Relaxed structures: SiSn

Biaxial strain was applied to SiSn in the (11-20) plane. Positive strain is tensile. The atoms and the rest of the lattice relaxed, so that the only stress is the imposed one.

SiSn (R-3m), relaxed in PBEsol (VASP):
{"group": "R-3m", "cell": {"a": 4.241, "c": 20.699}, "sites": [["Si", "6c", 0, 0, 0.4434], ["Sn", "6c", 0, 0, 0.0682]]}

SiSn (R-3m), -1% biaxial strain in the (11-20) plane, relaxed in PBEsol (VASP):
{"group": "C2/m", "cell": {"a": 7.272, "b": 4.266, "c": 7.248, "beta": 109.54}, "sites": [["Si", "4i", 0.0566, 0.5, 0.6707], ["Sn", "4i", 0.067, 0, 0.2052]]}

SiSn (R-3m), +1% biaxial strain in the (11-20) plane, relaxed in PBEsol (VASP):
{"group": "C2/m", "cell": {"a": 7.419, "b": 4.218, "c": 7.394, "beta": 109.54}, "sites": [["Si", "4i", 0.0568, 0.5, 0.6691], ["Sn", "4i", 0.0691, 0, 0.2044]]}

SiSn (R-3m), +2% biaxial strain in the (11-20) plane, relaxed in PBEsol (VASP):
{"group": "C2/m", "cell": {"a": 7.492, "b": 4.197, "c": 7.468, "beta": 109.54}, "sites": [["Si", "4i", 0.0572, 0.5, 0.6684], ["Sn", "4i", 0.0697, 0, 0.2041]]}

SiSn (R-3m), +2% biaxial strain in the (11-20) plane, other dimensions held, relaxed in PBEsol (VASP):
{"group": "C2/m", "cell": {"a": 7.492, "b": 4.241, "c": 7.468, "beta": 109.54}, "sites": [["Si", "4i", 0.0569, 0.5, 0.6687], ["Sn", "4i", 0.0693, 0, 0.2046]]}
